Relaxed structures: SrLa2

Films of SrLa2 with (110) faces were cut to different thicknesses. Each has the bulk's composition, and bare surfaces. The in-plane lattice was held at the bulk's, and all atoms relaxed.

SrLa2 (I4/mmm), relaxed in r2SCAN (our DFT code):
{"group": "I4/mmm", "cell": {"a": 3.851, "c": 17.207}, "sites": [["La", "4e", 0, 0, 0.3204], ["Sr", "2a", 0, 0, 0]]}

SrLa2 (I4/mmm), relaxed in r2SCAN+SOC (our DFT code):
{"group": "I4/mmm", "cell": {"a": 3.854, "c": 17.202}, "sites": [["La", "4e", 0, 0, 0.3204], ["Sr", "2a", 0, 0, 0]]}

SrLa2 (I4/mmm), relaxed in AM05 (SIESTA):
{"group": "I4/mmm", "cell": {"a": 3.775, "c": 16.907}, "sites": [["La", "4e", 0, 0, 0.3225], ["Sr", "2a", 0, 0, 0]]}

The (110) surface of SrLa2 (I4/mmm), 5.3 Å film, relaxed in r2SCAN (our DFT code):
6
Lattice="5.4452 0 0 -2.7226 8.606 0 0 0 15.6417" pbc="T T F"
Sr 2.723 0 6.126
La 0 2.961 6.756
La 2.723 5.645 6.756
La 2.723 2.961 8.886
La 0 5.645 8.886
Sr 0 0 9.516

The (110) surface of SrLa2 (I4/mmm), 5.3 Å film, relaxed in PBEsol (our DFT code):
6
Lattice="5.2834 0 0 -2.6417 8.3568 0 0 0 15.6417" pbc="T T F"
Sr 2.642 0 6.255
La 0 2.967 6.645
La 2.642 5.39 6.645
La 2.642 2.967 8.996
La 0 5.39 8.996
Sr 0 0 9.386

The (110) surface of SrLa2 (I4/mmm), 5.3 Å film, relaxed in r2SCAN+SOC (our DFT code):
6
Lattice="5.4501 0 0 -2.7251 8.6022 0 0 0 15.6417" pbc="T T F"
Sr 2.725 0 6.138
La 0 2.966 6.74
La 2.725 5.636 6.74
La 2.725 2.966 8.902
La 0 5.636 8.902
Sr 0 0 9.503

The (110) surface of SrLa2 (I4/mmm), 5.3 Å film, relaxed in AM05 (SIESTA):
6
Lattice="5.3387 0 0 -2.6693 8.4591 0 0 0 15.6417" pbc="T T F"
Sr 2.669 0 6.358
La 0 2.993 6.592
La 2.669 5.467 6.592
La 2.669 2.993 9.05
La 0 5.467 9.05
Sr 0 0 9.284

The (110) surface of SrLa2 (I4/mmm), 7.9 Å film, relaxed in r2SCAN (our DFT code):
9
Lattice="5.4452 0 0 -2.7226 8.606 0 0 0 18.2834" pbc="T T F"
Sr 2.723 0 6.033
La 0 3.054 6.794
La 2.723 5.552 6.794
Sr 0 0 9.142
La 2.723 3.092 9.142
La 0 5.514 9.142
La 0 3.054 11.489
La 2.723 5.552 11.489
Sr 2.723 0 12.25

The (110) surface of SrLa2 (I4/mmm), 7.9 Å film, relaxed in PBEsol (our DFT code):
9
Lattice="5.2834 0 0 -2.6417 8.3568 0 0 0 18.2834" pbc="T T F"
Sr 2.642 0 6.114
La 0 2.974 6.854
La 2.642 5.382 6.854
Sr 0 0 9.142
La 2.642 2.974 9.142
La 0 5.383 9.142
La 0 2.974 11.43
La 2.642 5.382 11.43
Sr 2.642 0 12.169

The (110) surface of SrLa2 (I4/mmm), 7.9 Å film, relaxed in r2SCAN+SOC (our DFT code):
9
Lattice="5.4501 0 0 -2.7251 8.6022 0 0 0 18.2834" pbc="T T F"
Sr 2.725 0 6.034
La 0 3.05 6.791
La 2.725 5.552 6.791
Sr 0 0 9.142
La 2.725 3.088 9.142
La 0 5.514 9.142
La 0 3.05 11.492
La 2.725 5.552 11.492
Sr 2.725 0 12.249

The (110) surface of SrLa2 (I4/mmm), 7.9 Å film, relaxed in AM05 (SIESTA):
9
Lattice="5.3387 0 0 -2.6693 8.4591 0 0 0 18.2834" pbc="T T F"
Sr 2.669 0 6.193
La 0 3.021 6.761
La 2.669 5.438 6.761
Sr 0 0 9.142
La 2.669 2.893 9.142
La 0 5.566 9.142
La 0 3.021 11.522
La 2.669 5.438 11.522
Sr 2.669 0 12.09

The (110) surface of SrLa2 (I4/mmm), 10.6 Å film, relaxed in r2SCAN (our DFT code):
12
Lattice="5.4452 0 0 -2.7226 8.606 0 0 0 20.9252" pbc="T T F"
Sr 2.723 0 6.029
La 0 3.116 6.695
La 2.723 5.49 6.695
Sr 0 0 9.02
La 2.723 3.043 9.189
La 0 5.563 9.189
La 0 3.043 11.736
La 2.723 5.563 11.736
Sr 2.723 0 11.905
La 2.723 3.116 14.23
La 0 5.49 14.23
Sr 0 0 14.897

The (110) surface of SrLa2 (I4/mmm), 10.6 Å film, relaxed in PBEsol (our DFT code):
12
Lattice="5.2834 0 0 -2.6417 8.3568 0 0 0 20.9252" pbc="T T F"
Sr 2.642 0 6.137
La 0 3.033 6.798
La 2.642 5.324 6.798
Sr 0 0 9.058
La 2.642 2.94 9.236
La 0 5.417 9.236
La 0 2.94 11.689
La 2.642 5.417 11.689
Sr 2.642 0 11.867
La 2.642 3.033 14.128
La 0 5.324 14.128
Sr 0 0 14.789

The (110) surface of SrLa2 (I4/mmm), 10.6 Å film, relaxed in r2SCAN+SOC (our DFT code):
12
Lattice="5.4501 0 0 -2.7251 8.6022 0 0 0 20.9252" pbc="T T F"
Sr 2.725 0 6.027
La 0 3.117 6.684
La 2.725 5.485 6.684
Sr 0 0 9.017
La 2.725 3.041 9.186
La 0 5.561 9.186
La 0 3.041 11.739
La 2.725 5.561 11.739
Sr 2.725 0 11.908
La 2.725 3.117 14.241
La 0 5.485 14.241
Sr 0 0 14.898

The (110) surface of SrLa2 (I4/mmm), 10.6 Å film, relaxed in AM05 (SIESTA):
12
Lattice="5.3387 0 0 -2.6693 8.4591 0 0 0 20.9252" pbc="T T F"
Sr 2.669 0 6.209
La 0 3.044 6.704
La 2.669 5.415 6.704
Sr 0 0 9.056
La 2.669 2.941 9.193
La 0 5.519 9.193
La 0 2.941 11.732
La 2.669 5.519 11.732
Sr 2.669 0 11.87
La 2.669 3.044 14.222
La 0 5.415 14.222
Sr 0 0 14.716

The (110) surface of SrLa2 (I4/mmm), 13.2 Å film, relaxed in r2SCAN (our DFT code):
15
Lattice="5.4452 0 0 -2.7226 8.606 0 0 0 23.5669" pbc="T T F"
Sr 2.723 0 6.038
La 0 3.086 6.681
La 2.723 5.52 6.681
Sr 0 0 9.026
La 2.723 3.101 9.139
La 0 5.505 9.139
Sr 2.723 0 11.783
La 0 3.021 11.783
La 2.723 5.585 11.783
La 2.723 3.101 14.428
La 0 5.505 14.428
Sr 0 0 14.541
La 0 3.086 16.886
La 2.723 5.52 16.886
Sr 2.723 0 17.529

The (110) surface of SrLa2 (I4/mmm), 13.2 Å film, relaxed in PBEsol (our DFT code):
15
Lattice="5.2834 0 0 -2.6417 8.3568 0 0 0 23.5669" pbc="T T F"
Sr 2.642 0 6.178
La 0 2.995 6.817
La 2.642 5.362 6.817
Sr 0 0 9.097
La 2.642 3.001 9.208
La 0 5.355 9.208
Sr 2.642 0 11.783
La 0 2.932 11.783
La 2.642 5.425 11.783
La 2.642 3.001 14.359
La 0 5.355 14.359
Sr 0 0 14.47
La 0 2.995 16.75
La 2.642 5.362 16.75
Sr 2.642 0 17.389

The (110) surface of SrLa2 (I4/mmm), 13.2 Å film, relaxed in r2SCAN+SOC (our DFT code):
15
Lattice="5.4501 0 0 -2.7251 8.6022 0 0 0 23.5669" pbc="T T F"
Sr 2.725 0 6.033
La 0 3.086 6.669
La 2.725 5.516 6.669
Sr 0 0 9.02
La 2.725 3.099 9.135
La 0 5.504 9.135
Sr 2.725 0 11.783
La 0 3.02 11.783
La 2.725 5.582 11.783
La 2.725 3.099 14.431
La 0 5.504 14.431
Sr 0 0 14.546
La 0 3.086 16.898
La 2.725 5.516 16.898
Sr 2.725 0 17.534

The (110) surface of SrLa2 (I4/mmm), 13.2 Å film, relaxed in AM05 (SIESTA):
15
Lattice="5.3387 0 0 -2.6693 8.4591 0 0 0 23.5669" pbc="T T F"
Sr 2.669 0 6.224
La 0 3.035 6.69
La 2.669 5.424 6.69
Sr 0 0 9.068
La 2.669 2.967 9.18
La 0 5.492 9.18
Sr 2.669 0 11.783
La 0 2.971 11.783
La 2.669 5.488 11.783
La 2.669 2.967 14.387
La 0 5.492 14.387
Sr 0 0 14.499
La 0 3.035 16.877
La 2.669 5.424 16.877
Sr 2.669 0 17.343
